Be2CuZnAl2 (Pm)

The starting structure is that of Al2Cu (I4/mcm), with 1/2 of the Al replaced by Be and 1/2 of the Cu replaced by Zn in one ordered arrangement.

VASP relaxed the cell in PBE, with PBE PAW potentials (Be, Al, Cu, Zn), a 520 eV cutoff, Gaussian smearing of 0.1 eV. A copy was also relaxed with the machine-learned potential PET-OMat-S.

Computing times, on virtual CPUs of a shared server
Method | k-points | One run
PBE (VASP) | 6×6×5 | not given
r2SCAN (GPAW) | 6×6×5 | 3.3 min on 8 CPUs
PET-OMat-S | n/a | under 1 s on 1 CPU
One run is the wall time to compute the 12-atom cell from scratch, at fixed geometry with those k-points, plus any analysis of its bands, orbitals and charges, which differs between methods.

A machine-learned potential finds that this structure, once disturbed, distorts and gains at least 70 meV per atom. The density of states is a broadened average over interpolated bands, and can be 20% or more from the value at the Fermi level itself.

The crystal is monoclinic (Pm). Its primitive cell in POSCAR format:
Be2CuZnAl2
1.0
5.5527 0 -1.2916
0 4.9141 0
-1.3092 0 6.3175
Be Al Cu Zn
4 4 2 2
Direct
0.3996 0.5 0.0407
0.8512 0.5 0.2647
0.6657 0.5 0.8734
0.7344 0 0.1316
0.2912 0 0.887
0.1319 0 0.4494
0.0166 0.5 0.6943
0.6931 0 0.7548
0.0528 0.2545 0.0762
0.0528 0.7455 0.0762
0.5554 0.7515 0.3758
0.5554 0.2485 0.3758

Formation energy (eV/atom): PBE gives 0.144, PET-OMat-S gives 0.129
Volume per atom (Å³): PBE gives 13.67, PET-OMat-S gives 13.60
Density of states within 0.4 eV of E_F (states/eV per atom): PBE gives 0.25

It has no band gap in PBE.

At 0 K, PET-OMat-S finds it unstable, with imaginary vibration at the zone centre (down to 144i cm⁻¹). In PBE it is unstable against its elements.